Relaxed structures: Sn2GeSeTe2

Films of Sn2GeSeTe2 with (11-20) faces were cut to different thicknesses. Each has the bulk's composition, and bare surfaces. The in-plane lattice was held at the bulk's, and all atoms relaxed.

Sn2GeSeTe2 (P3m1), relaxed in r2SCAN (VASP):
{"group": "P3m1", "cell": {"a": 4.298, "c": 11.143}, "sites": [["Ge", "1a", 0, 0, 0.4966], ["Se", "1c", "2/3", "1/3", 0.6726], ["Sn", "1b", "1/3", "2/3", 0.7984], ["Sn", "1c", "2/3", "1/3", 0.1577], ["Te", "1a", 0, 0, 0.0065], ["Te", "1b", "1/3", "2/3", 0.3681]]}

The (11-20) surface of Sn2GeSeTe2 (P3m1), 4.3 Å film, relaxed in r2SCAN (VASP):
12
Lattice="11.144 0 0 0 7.4436 0 0 0 15.1262" pbc="T T F"
Sn 2.111 1.082 6.546
Sn 9.304 6.13 6.609
Te 7.154 1.347 6.668
Ge 5.565 3.628 6.651
Te 11.126 3.796 6.656
Se 3.744 6.348 6.959
Se 3.744 2.627 8.168
Te 11.126 0.074 8.47
Sn 9.304 2.408 8.517
Te 7.154 5.069 8.459
Ge 5.565 7.349 8.475
Sn 2.111 4.804 8.581

The (11-20) surface of Sn2GeSeTe2 (P3m1), 6.4 Å film, relaxed in r2SCAN (VASP):
18
Lattice="11.144 0 0 0 7.4436 0 0 0 17.2525" pbc="T T F"
Te 7.043 1.385 6.531
Te 10.946 3.804 6.454
Sn 2.31 1.048 6.56
Sn 9.462 6.102 6.576
Se 3.679 6.349 6.737
Ge 5.606 3.445 6.825
Te 0.136 0.155 8.626
Se 3.771 2.489 8.626
Sn 9.195 2.562 8.626
Sn 1.967 5.005 8.626
Te 7.308 5.092 8.626
Ge 5.4 7.422 8.626
Ge 5.606 3.445 10.428
Se 3.679 6.349 10.515
Sn 2.31 1.048 10.692
Te 7.043 1.385 10.721
Sn 9.462 6.102 10.677
Te 10.946 3.804 10.798

The (11-20) surface of Sn2GeSeTe2 (P3m1), 8.5 Å film, relaxed in r2SCAN (VASP):
24
Lattice="11.144 0 0 0 7.4436 0 0 0 19.3787" pbc="T T F"
Te 11.138 3.81 6.391
Te 7.09 1.321 6.481
Sn 9.334 6.104 6.495
Sn 2.196 1.102 6.557
Ge 5.534 3.553 6.716
Se 3.756 6.342 6.732
Sn 9.291 2.468 8.312
Se 3.737 2.588 8.338
Ge 5.551 7.355 8.317
Te 11.108 0.072 8.426
Sn 2.06 4.873 8.382
Te 7.215 5.073 8.424
Sn 2.06 1.151 10.997
Te 7.215 1.351 10.955
Te 11.108 3.794 10.953
Se 3.737 6.31 11.041
Ge 5.551 3.634 11.061
Sn 9.291 6.19 11.067
Se 3.756 2.62 12.647
Ge 5.534 7.275 12.663
Sn 2.196 4.824 12.821
Sn 9.334 2.382 12.884
Te 7.09 5.043 12.897
Te 11.138 0.088 12.988
